Relaxed structures: ZrMoSiGe

Hydrostatic pressure was applied to ZrMoSiGe. The atoms and the lattice relaxed at each pressure.

ZrMoSiGe (Pmmm), unstable to distortion according to a learned potential, relaxed in PBEsol (VASP):
{"group": "Pmmm", "cell": {"a": 3.489, "b": 4.009, "c": 4.638}, "sites": [["Ge", "1g", 0, 0.5, 0.5], ["Mo", "1d", 0.5, 0, 0.5], ["Si", "1f", 0.5, 0.5, 0], ["Zr", "1a", 0, 0, 0]]}

ZrMoSiGe (Pmmm), unstable to distortion according to a learned potential, relaxed in rev-vdW-DF2 (CP2K):
{"group": "Pmmm", "cell": {"a": 3.507, "b": 4.053, "c": 4.741}, "sites": [["Ge", "1g", 0, 0.5, 0.5], ["Mo", "1d", 0.5, 0, 0.5], ["Si", "1f", 0.5, 0.5, 0], ["Zr", "1a", 0, 0, 0]]}

ZrMoSiGe (Pmmm), at 3 GPa, relaxed in r2SCAN (VASP):
{"group": "Pmmm", "cell": {"a": 3.517, "b": 3.986, "c": 4.638}, "sites": [["Ge", "1g", 0, 0.5, 0.5], ["Mo", "1d", 0.5, 0, 0.5], ["Si", "1f", 0.5, 0.5, 0], ["Zr", "1a", 0, 0, 0]]}

ZrMoSiGe (Pmmm), at 3 GPa, relaxed in PBEsol (VASP):
{"group": "Pmmm", "cell": {"a": 3.475, "b": 3.992, "c": 4.59}, "sites": [["Ge", "1g", 0, 0.5, 0.5], ["Mo", "1d", 0.5, 0, 0.5], ["Si", "1f", 0.5, 0.5, 0], ["Zr", "1a", 0, 0, 0]]}

ZrMoSiGe (Pmmm), at 3 GPa, relaxed in rev-vdW-DF2 (CP2K):
{"group": "Pmmm", "cell": {"a": 3.491, "b": 4.033, "c": 4.688}, "sites": [["Ge", "1g", 0, 0.5, 0.5], ["Mo", "1d", 0.5, 0, 0.5], ["Si", "1f", 0.5, 0.5, 0], ["Zr", "1a", 0, 0, 0]]}

ZrMoSiGe (Pmmm), at 6 GPa, relaxed in r2SCAN (VASP):
{"group": "Pmmm", "cell": {"a": 3.5, "b": 3.972, "c": 4.591}, "sites": [["Ge", "1g", 0, 0.5, 0.5], ["Mo", "1d", 0.5, 0, 0.5], ["Si", "1f", 0.5, 0.5, 0], ["Zr", "1a", 0, 0, 0]]}

ZrMoSiGe (Pmmm), at 6 GPa, relaxed in PBEsol (VASP):
{"group": "Pmmm", "cell": {"a": 3.462, "b": 3.975, "c": 4.546}, "sites": [["Ge", "1g", 0, 0.5, 0.5], ["Mo", "1d", 0.5, 0, 0.5], ["Si", "1f", 0.5, 0.5, 0], ["Zr", "1a", 0, 0, 0]]}

ZrMoSiGe (Pmmm), at 6 GPa, relaxed in rev-vdW-DF2 (CP2K):
{"group": "Pmmm", "cell": {"a": 3.476, "b": 4.015, "c": 4.639}, "sites": [["Ge", "1g", 0, 0.5, 0.5], ["Mo", "1d", 0.5, 0, 0.5], ["Si", "1f", 0.5, 0.5, 0], ["Zr", "1a", 0, 0, 0]]}

ZrMoSiGe (Pmmm), at 12 GPa, relaxed in r2SCAN (VASP):
{"group": "Pmmm", "cell": {"a": 3.47, "b": 3.947, "c": 4.509}, "sites": [["Ge", "1g", 0, 0.5, 0.5], ["Mo", "1d", 0.5, 0, 0.5], ["Si", "1f", 0.5, 0.5, 0], ["Zr", "1a", 0, 0, 0]]}

ZrMoSiGe (Pmmm), at 12 GPa, relaxed in PBEsol (VASP):
{"group": "Pmmm", "cell": {"a": 3.436, "b": 3.945, "c": 4.471}, "sites": [["Ge", "1g", 0, 0.5, 0.5], ["Mo", "1d", 0.5, 0, 0.5], ["Si", "1f", 0.5, 0.5, 0], ["Zr", "1a", 0, 0, 0]]}

ZrMoSiGe (Pmmm), at 12 GPa, relaxed in rev-vdW-DF2 (CP2K):
{"group": "Pmmm", "cell": {"a": 3.45, "b": 3.983, "c": 4.554}, "sites": [["Ge", "1g", 0, 0.5, 0.5], ["Mo", "1d", 0.5, 0, 0.5], ["Si", "1f", 0.5, 0.5, 0], ["Zr", "1a", 0, 0, 0]]}
